Computed properties of Co3Ni2Si10 (I4/mmm)

The starting structure is that of CoSi2 (Fm-3m), with 2/5 of the Co replaced by Ni in one ordered arrangement.

How was it computed?
The geometry is from PBE (VASP, 450 eV cutoff) under symmetry constraints. Values from the machine-learned potential MACE-MPA-0 follow a separate relaxation.

Computing times, on virtual CPUs of a shared server
Method | k-points | One run
PBE (VASP) | 8×8×8 | 4.3 min on 2 CPUs
r2SCAN (VASP) | 8×8×8 | 5.5 min on 8 CPUs
MACE-MPA-0 | n/a | under 1 s on 1 CPU
One run is the wall time to compute the 15-atom cell from scratch, at fixed geometry with those k-points, plus any analysis of its bands, orbitals and charges, which differs between methods.

The density of states is a broadened average over interpolated bands, and can be 20% or more from the value at the Fermi level itself. The properties listed below are for a state with no moment on Co or Ni.

Where are the atoms?
The crystal is tetragonal (I4/mmm). Its primitive cell in fractional coordinates:
a, b, c = 3.799, 3.799, 13.72 Å; α, β, γ = 97.96°, 82.04°, 90°
Si 0.4508 0.0492 0.0983
Si 0.5492 0.9508 0.9017
Si 0.8487 0.6513 0.3025
Si 0.9508 0.5492 0.0983
Si 0.25 0.25 0.5
Si 0.3487 0.1513 0.3025
Si 0.6513 0.8487 0.6975
Si 0.75 0.75 0.5
Si 0.0492 0.4508 0.9017
Si 0.1513 0.3487 0.6975
Co 0 0 0
Co 0.8005 0.1995 0.3989
Co 0.1995 0.8005 0.6011
Ni 0.5999 0.4001 0.8001
Ni 0.4001 0.5999 0.1999

What does the calculation predict?
Method | Formation energy (eV/atom) | Volume per atom (Å³) | Bulk modulus (GPa) | Density of states within 0.4 eV of E_F (states/eV per atom)
PBE | −0.454 | 12.95 | n/a | 0.22
MACE-MPA-0 | −0.455 | 13.10 | 191 | n/a

It has no band gap in PBE. The tight-binding model GFN1-xTB disagrees on the volume per atom, giving 14.05 Å³.

What is known of its stability?
At 0 K, MACE-MPA-0 finds no imaginary vibration in a supercell of 60 atoms.